Crystal record: CaY3Pt4Zn2 (C2)

CaY3Pt4Zn2 was built from Ca2Pt2Cd (Immm) by replacing 75% of the Ca by Y in an ordered pattern, then replacing Cd by Zn.

Method
Structure relaxed by r2SCAN in our DFT code. Relaxed separately: the hybrid HSE06 (our DFT code), PBEsol (our DFT code) and the machine-learned potential PET-OMAD-S.

Computing times, on virtual CPUs of a shared Intel Xeon server
Method | k-points | One run
r2SCAN (our DFT code) | 6×6×5 | 2.7 min on 2 CPUs
PBEsol (our DFT code) | 6×6×5 | 3.1 min on 1 CPU
r2SCAN+SOC (our DFT code) | 6×6×5 | 4.3 min on 4 CPUs
HSE06 (our DFT code) | 6×6×5 | 2.9 min on 8 CPUs
PET-OMAD-S | n/a | under 1 s on 1 CPU
One run is the wall time to compute the 10-atom cell from scratch, at fixed geometry with those k-points, plus any analysis of its bands, orbitals and charges, which differs between methods.

HSE06 tends to make a metal's bands too wide and its moments too large, so a GGA is often nearer to measurement. The density of states is a broadened average over interpolated bands, and can be 20% or more from the value at the Fermi level itself.

Structure
The crystal is monoclinic (C2). Its primitive cell in fractional coordinates:
a, b, c = 5.507, 5.507, 7.148 Å; α, β, γ = 100.23°, 79.77°, 80.9°
Y 0.3051 0.3051 0
Y 0.7983 0.7983 0.5
Y 0.195 0.195 0.5
Ca 0.7004 0.7004 0
Zn 0.7521 0.2551 0.2471
Zn 0.2551 0.7521 0.7529
Pt 0.1296 0.8771 0.133
Pt 0.6269 0.3604 0.6263
Pt 0.3604 0.6269 0.3737
Pt 0.8771 0.1296 0.867

Properties
Property | r2SCAN | HSE06 | PBEsol | PET-OMAD-S
Formation energy (eV/atom) | −1.086 | −1.123 | −0.982 | −0.986
Volume per atom (Å³) | 20.58 | 20.74 | 20.09 | 20.07
Bulk modulus (GPa) | n/a | n/a | 113 | 108
Density of states at E_F (states/eV per atom) | 0.53 | 0.43 | 0.56 | n/a
Shear modulus (GPa) | n/a | n/a | 40 | 37
Debye temperature from elasticity (K) | n/a | n/a | 244 | 236
Highest phonon at Γ (cm⁻¹) | 229 | n/a | 232 | 230

It has no band gap in r2SCAN. It has none in HSE06 either. GAM in the program VASP disagrees on the formation energy, giving −0.656 eV/atom.

Stability
At 0 K, r2SCAN finds no imaginary vibration at the zone centre.